Relaxed structures: SnGeSi2O8

In SnGeSi2O8, every Sn atom was replaced by Zr or Hf. Each began in the structure of SnGeSi2O8, and the atoms and the lattice relaxed within its symmetry.

ZrGeSi2O8 (P2/m), relaxed in PBE (VASP):
{"group": "P2/m", "cell": {"a": 4.464, "b": 2.891, "c": 8.999, "beta": 90.87}, "sites": [["Ge", "1a", 0, 0, 0], ["O", "2m", 0.3172, 0, 0.854], ["O", "2m", 0.3175, 0, 0.3254], ["O", "2n", 0.1979, 0.5, 0.0986], ["O", "2n", 0.2283, 0.5, 0.6159], ["Si", "2n", 0.4972, 0.5, 0.2357], ["Zr", "1c", 0, 0, 0.5]]}
